Relaxed structures: SrTiO3

In SrTiO3, a fraction x of the Sr atoms was replaced by Eu. Every composition used one cell of 10 atoms with 2 of these sites, and the atoms and the lattice relaxed.

EuTiO3 (Pm-3m), spin-polarized, relaxed in PBEsol (VASP):
{"group": "Pm-3m", "cell": {"a": 3.879}, "sites": [["Eu", "1b", 0.5, 0.5, 0.5], ["O", "3d", 0, 0, 0.5], ["Ti", "1a", 0, 0, 0]]}
